Relaxed structures: SrIr4In6

Films of SrIr4In6 with (001) faces were cut to different thicknesses. Each has the bulk's composition, and bare surfaces. Indices refer to the conventional cell of the ordered crystal (I-42m). The in-plane lattice was held at the bulk's, and all atoms relaxed.

SrIr4In6 (I-42m), relaxed in PBEsol (VASP):
{"group": "I-42m", "cell": {"a": 6.931, "c": 9.972}, "sites": [["In", "4c", 0, 0.5, 0], ["In", "8i", 0.1854, 0.1854, 0.2912], ["Ir", "8i", 0.1632, 0.1632, 0.5774], ["Sr", "2a", 0, 0, 0]]}

The (001) surface of SrIr4In6 (I-42m), 5.0 Å film, relaxed in r2SCAN (VASP):
11
Lattice="6.9877 0 0 0 6.9877 0 0 0 17.1644" pbc="T T F"
In 1.359 1.359 6.496
In 5.629 5.629 6.496
Ir 5.898 1.089 7.834
Ir 1.089 5.898 7.834
In 3.494 0 8.582
In 0 3.494 8.582
Sr 3.494 3.494 8.582
Ir 1.089 1.089 9.33
Ir 5.898 5.898 9.33
In 5.629 1.359 10.668
In 1.359 5.629 10.668

The (001) surface of SrIr4In6 (I-42m), 5.0 Å film, relaxed in PBEsol (VASP):
11
Lattice="6.931 0 0 0 6.931 0 0 0 17.1644" pbc="T T F"
In 1.396 1.396 6.526
In 5.535 5.535 6.526
Ir 5.876 1.055 7.81
Ir 1.055 5.876 7.81
In 3.465 0 8.582
In 0 3.465 8.582
Sr 3.465 3.465 8.582
Ir 1.055 1.055 9.354
Ir 5.876 5.876 9.354
In 5.535 1.396 10.638
In 1.396 5.535 10.638

The (001) surface of SrIr4In6 (I-42m), 10.0 Å film, relaxed in r2SCAN (VASP):
22
Lattice="6.9877 0 0 0 6.9877 0 0 0 22.1504" pbc="T T F"
In 1.117 1.117 6.574
In 5.871 5.871 6.574
Ir 5.705 1.283 7.9
Ir 1.283 5.705 7.9
Sr 3.494 3.494 8.188
In 3.494 0 8.711
In 0 3.494 8.711
Ir 1.11 1.11 9.385
Ir 5.878 5.878 9.385
In 5.732 1.256 10.732
In 1.256 5.732 10.732
In 2.238 2.238 11.418
In 4.749 4.749 11.418
Ir 4.603 2.384 12.765
Ir 2.384 4.603 12.765
In 3.494 0 13.439
In 0 3.494 13.439
Sr 0 0 13.962
Ir 2.211 2.211 14.251
Ir 4.777 4.777 14.251
In 4.611 2.377 15.577
In 2.377 4.611 15.577

The (001) surface of SrIr4In6 (I-42m), 10.0 Å film, relaxed in PBEsol (VASP):
22
Lattice="6.931 0 0 0 6.931 0 0 0 22.1504" pbc="T T F"
In 1.131 1.131 6.592
In 5.8 5.8 6.592
Ir 5.656 1.275 7.887
Ir 1.275 5.656 7.887
Sr 3.465 3.465 8.273
In 3.465 0 8.724
In 0 3.465 8.724
Ir 1.064 1.064 9.388
Ir 5.867 5.867 9.388
In 5.654 1.277 10.733
In 1.277 5.654 10.733
In 2.188 2.188 11.417
In 4.743 4.743 11.417
Ir 4.53 2.401 12.763
Ir 2.401 4.53 12.763
In 3.465 0 13.427
In 0 3.465 13.427
Sr 0 0 13.877
Ir 2.19 2.19 14.263
Ir 4.741 4.741 14.263
In 4.597 2.334 15.559
In 2.334 4.597 15.559

The (001) surface of SrIr4In6 (I-42m), 15.0 Å film, relaxed in r2SCAN (VASP):
33
Lattice="6.9877 0 0 0 6.9877 0 0 0 27.1363" pbc="T T F"
In 1.148 1.148 6.564
In 5.84 5.84 6.564
Ir 5.724 1.264 7.869
Ir 1.264 5.724 7.869
Sr 3.494 3.494 8.192
In 3.494 0 8.694
In 0 3.494 8.694
Ir 1.112 1.112 9.381
Ir 5.876 5.876 9.381
In 5.676 1.312 10.66
In 1.312 5.676 10.66
In 2.246 2.246 11.432
In 4.741 4.741 11.432
Ir 4.636 2.352 12.789
Ir 2.352 4.636 12.789
Sr 0 0 13.568
In 3.494 0 13.568
In 0 3.494 13.568
Ir 2.352 2.352 14.347
Ir 4.636 4.636 14.347
In 4.741 2.246 15.704
In 2.246 4.741 15.704
In 1.312 1.312 16.476
In 5.676 5.676 16.476
Ir 5.876 1.112 17.756
Ir 1.112 5.876 17.756
In 3.494 0 18.442
In 0 3.494 18.442
Sr 3.494 3.494 18.944
Ir 1.264 1.264 19.267
Ir 5.724 5.724 19.267
In 5.84 1.148 20.573
In 1.148 5.84 20.573

The (001) surface of SrIr4In6 (I-42m), 15.0 Å film, relaxed in PBEsol (VASP):
33
Lattice="6.931 0 0 0 6.931 0 0 0 27.1363" pbc="T T F"
In 1.151 1.151 6.591
In 5.78 5.78 6.591
Ir 5.668 1.263 7.871
Ir 1.263 5.668 7.871
Sr 3.465 3.465 8.249
In 3.465 0 8.722
In 0 3.465 8.722
Ir 1.071 1.071 9.388
Ir 5.86 5.86 9.388
In 5.614 1.317 10.674
In 1.317 5.614 10.674
In 2.208 2.208 11.429
In 4.723 4.723 11.429
Ir 4.579 2.352 12.792
Ir 2.352 4.579 12.792
Sr 0 0 13.568
In 3.465 0 13.568
In 0 3.465 13.568
Ir 2.352 2.352 14.345
Ir 4.579 4.579 14.345
In 4.723 2.208 15.707
In 2.208 4.723 15.707
In 1.317 1.317 16.462
In 5.614 5.614 16.462
Ir 5.86 1.071 17.748
Ir 1.071 5.86 17.748
In 3.465 0 18.414
In 0 3.465 18.414
Sr 3.465 3.465 18.888
Ir 1.263 1.263 19.266
Ir 5.668 5.668 19.266
In 5.78 1.151 20.545
In 1.151 5.78 20.545
